Relaxed structures: SiO2

In SiO2, a fraction x of the Si atoms was replaced by Ge. Every composition used one cell of 9 atoms with 3 of these sites, and the atoms and the lattice relaxed.

GeO2 (P6422), unstable to distortion according to a learned potential, relaxed in PBE (VASP):
{"group": "P6_422", "cell": {"a": 5.426, "c": 5.941}, "sites": [["Ge", "3c", 0, 0.5, "1/3"], ["O", "6j", 0.1975, 0.3949, 0.5]]}
